Relaxed structures: Cs2NaTaSe4

In Cs2NaTaSe4, a fraction x of the Se atoms was replaced by Te. Every composition used one cell of 8 atoms with 4 of these sites, and the atoms and the lattice relaxed.

Cs2NaTaSe4 (I-42m), relaxed in TM (VASP):
{"group": "I-42m", "cell": {"a": 8.606, "c": 7.321}, "sites": [["Cs", "4c", 0, 0.5, 0], ["Na", "2a", 0, 0, 0], ["Se", "8i", 0.1589, 0.1589, 0.6971], ["Ta", "2b", 0, 0, 0.5]]}

Cs2NaTaTeSe3 (Cm), relaxed in PBEsol (our DFT code):
{"group": "Cm", "cell": {"a": 7.508, "b": 12.789, "c": 6.81, "beta": 118.94}, "sites": [["Cs", "4b", 0.2559, 0.2686, 0.5127], ["Na", "2a", 0.0174, 0, 0.0565], ["Se", "2a", 0.4682, 0, 0.3177], ["Se", "4b", 0.1873, 0.348, 0.9858], ["Ta", "2a", 0.0007, 0.5, 0.9862], ["Te", "2a", 0.1274, 0, 0.6427]]}

Cs2NaTaTe2Se2 (C2), relaxed in PBEsol (our DFT code):
{"group": "C2", "cell": {"a": 11.223, "b": 9.001, "c": 7.583, "beta": 128.68}, "sites": [["Cs", "2a", 0, 0.459, 0], ["Cs", "2b", 0, 0.5237, 0.5], ["Na", "2a", 0, 0.9637, 0], ["Se", "4c", 0.1582, 0.8532, 0.4658], ["Ta", "2b", 0, 0.0061, 0.5], ["Te", "4c", 0.1709, 0.1705, 0.866]]}

Cs2NaTaTe2Se2 (C2), relaxed in SCAN (VASP):
{"group": "C2", "cell": {"a": 11.409, "b": 9.178, "c": 7.644, "beta": 128.57}, "sites": [["Cs", "2a", 0, 0.4587, 0], ["Cs", "2b", 0, 0.5241, 0.5], ["Na", "2a", 0, 0.9664, 0], ["Se", "4c", 0.1537, 0.8565, 0.4612], ["Ta", "2b", 0, 0.0051, 0.5], ["Te", "4c", 0.1675, 0.1663, 0.8628]]}

Cs2NaTaTe2Se2 (C2), relaxed in TM (VASP):
{"group": "C2", "cell": {"a": 11.333, "b": 8.961, "c": 7.531, "beta": 128.92}, "sites": [["Cs", "2a", 0, 0.476, 0], ["Cs", "2b", 0, 0.5178, 0.5], ["Na", "2a", 0, 0.9665, 0], ["Se", "4c", 0.1584, 0.8497, 0.4655], ["Ta", "2b", 0, 0.0021, 0.5], ["Te", "4c", 0.1665, 0.1691, 0.8698]]}

Cs2NaTaTe3Se (Cm), relaxed in PBEsol (our DFT code):
{"group": "Cm", "cell": {"a": 7.655, "b": 12.702, "c": 7.402, "beta": 120.66}, "sites": [["Cs", "4b", 0.2607, 0.2352, 0.492], ["Na", "2a", 0.4782, 0.5, 0.9743], ["Se", "2a", 0.035, 0.5, 0.7013], ["Ta", "2a", 0.0017, 0.5, 0.0037], ["Te", "2a", 0.3667, 0.5, 0.3381], ["Te", "4b", 0.2985, 0.1672, 0.9993]]}

Cs2NaTaTe4 (I-42m), relaxed in PBEsol (our DFT code):
{"group": "I-42m", "cell": {"a": 9.087, "c": 7.716}, "sites": [["Cs", "4c", 0, 0.5, 0], ["Na", "2a", 0, 0, 0], ["Ta", "2b", 0, 0, 0.5], ["Te", "8i", 0.1649, 0.1649, 0.6986]]}

Cs2NaTaTe4 (I-42m), relaxed in SCAN (VASP):
{"group": "I-42m", "cell": {"a": 9.268, "c": 7.804}, "sites": [["Cs", "4c", 0, 0.5, 0], ["Na", "2a", 0, 0, 0], ["Ta", "2b", 0, 0, 0.5], ["Te", "8i", 0.1608, 0.1608, 0.6985]]}

Cs2NaTaTe4 (I-42m), relaxed in TM (VASP):
{"group": "I-42m", "cell": {"a": 9.114, "c": 7.657}, "sites": [["Cs", "4c", 0, 0.5, 0], ["Na", "2a", 0, 0, 0], ["Ta", "2b", 0, 0, 0.5], ["Te", "8i", 0.1644, 0.1644, 0.702]]}
